Relaxed structures: Mg2VO4

In Mg2VO4, one Mg atom in 8 was replaced by Na, Ga or In. All runs used one cell of 28 atoms, in which the atoms and the lattice relaxed.

Na substituting for Mg in Mg2VO4 (Fd-3m), 1 in 8, spin-polarized, relaxed in PBEsol:
{"group": "P2/m", "cell": {"a": 5.894, "b": 5.946, "c": 8.343, "beta": 90.6}, "sites": [["Mg", "1b", 0, 0.5, 0], ["Mg", "1c", 0, 0, 0.5], ["Mg", "1g", 0.5, 0, 0.5], ["Mg", "4o", 0.2528, 0.2509, 0.7503], ["Na", "1e", 0.5, 0.5, 0], ["O", "2m", 0.0012, 0, 0.7485], ["O", "2m", 0.4985, 0, 0.2481], ["O", "2n", 0.0037, 0.5, 0.7514], ["O", "2n", 0.499, 0.5, 0.2683], ["O", "4o", 0.2352, 0.2353, 0.0016], ["O", "4o", 0.2475, 0.2464, 0.5012], ["V", "2m", 0.2437, 0, 0.1263], ["V", "2n", 0.2471, 0.5, 0.3799]]}

Na substituting for Mg in Mg2VO4 (Fd-3m), 1 in 8, spin-polarized, relaxed in HSE06:
{"group": "P2/m", "cell": {"a": 5.931, "b": 5.965, "c": 8.242, "beta": 90.69}, "sites": [["Mg", "1b", 0, 0.5, 0], ["Mg", "1c", 0, 0, 0.5], ["Mg", "1g", 0.5, 0, 0.5], ["Mg", "4o", 0.2536, 0.252, 0.7482], ["Na", "1e", 0.5, 0.5, 0], ["O", "2m", 0.0028, 0, 0.7518], ["O", "2m", 0.4994, 0, 0.2453], ["O", "2n", 0.0073, 0.5, 0.7493], ["O", "2n", 0.4977, 0.5, 0.7281], ["O", "4o", 0.2349, 0.2349, 0.0045], ["O", "4o", 0.2471, 0.2426, 0.4979], ["V", "2m", 0.2429, 0, 0.1273], ["V", "2n", 0.2474, 0.5, 0.3789]]}

Ga substituting for Mg in Mg2VO4 (Fd-3m), 1 in 8, spin-polarized, relaxed in PBEsol:
{"group": "P2/m", "cell": {"a": 5.895, "b": 5.895, "c": 8.316, "beta": 90.02}, "sites": [["Ga", "1b", 0, 0.5, 0], ["Mg", "1c", 0, 0, 0.5], ["Mg", "1e", 0.5, 0.5, 0], ["Mg", "1g", 0.5, 0, 0.5], ["Mg", "4o", 0.2508, 0.2497, 0.7495], ["O", "2m", 0.0058, 0, 0.748], ["O", "2m", 0.4971, 0, 0.7506], ["O", "2n", 0.0021, 0.5, 0.758], ["O", "2n", 0.4982, 0.5, 0.7508], ["O", "4o", 0.2424, 0.2608, 0.9984], ["O", "4o", 0.2496, 0.2489, 0.4999], ["V", "2m", 0.2478, 0, 0.1267], ["V", "2n", 0.2513, 0.5, 0.3751]]}

Ga substituting for Mg in Mg2VO4 (Fd-3m), 1 in 8, spin-polarized, relaxed in HSE06:
{"group": "P2/m", "cell": {"a": 5.937, "b": 5.941, "c": 8.169, "beta": 90.11}, "sites": [["Ga", "1b", 0, 0.5, 0], ["Mg", "1c", 0, 0, 0.5], ["Mg", "1e", 0.5, 0.5, 0], ["Mg", "1g", 0.5, 0, 0.5], ["Mg", "4o", 0.2516, 0.2484, 0.75], ["O", "2m", 0.0108, 0, 0.7499], ["O", "2m", 0.4924, 0, 0.7528], ["O", "2n", 0.0044, 0.5, 0.7524], ["O", "2n", 0.4959, 0.5, 0.7449], ["O", "4o", 0.2408, 0.2667, 0.0006], ["O", "4o", 0.2495, 0.247, 0.4942], ["V", "2m", 0.2462, 0, 0.127], ["V", "2n", 0.2511, 0.5, 0.3755]]}

In substituting for Mg in Mg2VO4 (Fd-3m), 1 in 8, spin-polarized, relaxed in PBEsol:
{"group": "P2/m", "cell": {"a": 5.957, "b": 5.945, "c": 8.397, "beta": 90.06}, "sites": [["In", "1b", 0, 0.5, 0], ["Mg", "1c", 0, 0, 0.5], ["Mg", "1e", 0.5, 0.5, 0], ["Mg", "1g", 0.5, 0, 0.5], ["Mg", "4o", 0.2553, 0.2478, 0.7462], ["O", "2m", 0.0043, 0, 0.7491], ["O", "2m", 0.4969, 0, 0.745], ["O", "2n", 0.0065, 0.5, 0.7423], ["O", "2n", 0.4989, 0.5, 0.2497], ["O", "4o", 0.251, 0.2466, 0.4998], ["O", "4o", 0.2583, 0.2479, 0.9961], ["V", "2m", 0.2527, 0, 0.1315], ["V", "2n", 0.253, 0.5, 0.3801]]}

In substituting for Mg in Mg2VO4 (Fd-3m), 1 in 8, spin-polarized, relaxed in HSE06:
{"group": "P2/m", "cell": {"a": 5.979, "b": 5.96, "c": 8.428, "beta": 90.22}, "sites": [["In", "1b", 0, 0.5, 0], ["Mg", "1c", 0, 0, 0.5], ["Mg", "1e", 0.5, 0.5, 0], ["Mg", "1g", 0.5, 0, 0.5], ["Mg", "4o", 0.2556, 0.2395, 0.7494], ["O", "2m", 0.0117, 0, 0.7388], ["O", "2m", 0.492, 0, 0.7365], ["O", "2n", 0.0008, 0.5, 0.2641], ["O", "2n", 0.4907, 0.5, 0.259], ["O", "4o", 0.2515, 0.2578, 0.4964], ["O", "4o", 0.2572, 0.2587, 0.9905], ["V", "2m", 0.2504, 0, 0.1316], ["V", "2n", 0.2511, 0.5, 0.3784]]}
